Relaxed structures: W2SnS6

Shear strain was applied to W2SnS6 between [1-100] and [11-20]. The strain is the decrease of the right angle between them, in hundredths of a radian. Only the atoms relaxed in the strained cells.

W2SnS6 (P3m1), +2.25% shear strain between [1-100] and [11-20], relaxed in PBE+D3(BJ) (VASP):
9
Lattice="2.871 1.679 0 -2.834 1.6148 0 0 0 17.9933" pbc="T T T"
S 0.97 1.661 1.491
S 0.001 0.01 4.352
Sn -0.933 1.646 6.009
S 0.036 3.27 7.667
S -0.932 1.63 10.531
W 0.969 1.658 12.056
S -0.932 1.629 13.582
S 0.97 1.661 16.431
W 0 0.01 17.956

W2SnS6 (P3m1), +4.5% shear strain between [1-100] and [11-20], relaxed in PBE+D3(BJ) (VASP):
9
Lattice="2.8896 1.7111 0 -2.8155 1.5827 0 0 0 17.9933" pbc="T T T"
S 0.988 1.693 1.49
S -0.003 0.026 4.352
Sn -0.915 1.637 6.011
S 0.082 3.222 7.669
S -0.915 1.603 10.531
W 0.986 1.659 12.056
S -0.915 1.602 13.582
S 0.988 1.694 16.43
W 0 0.039 17.955

W2SnS6 (P3m1), +6.75% shear strain between [1-100] and [11-20], relaxed in PBE+D3(BJ) (VASP):
9
Lattice="2.9081 1.7432 0 -2.7969 1.5506 0 0 0 17.9933" pbc="T T T"
S 0.998 1.715 1.487
S -0.007 0.03 4.351
Sn -0.891 1.631 6.012
S 0.14 3.187 7.674
S -0.894 1.585 10.532
W 1.006 1.669 12.057
S -0.894 1.584 13.582
S 0.998 1.716 16.429
W -0.011 0.058 17.953
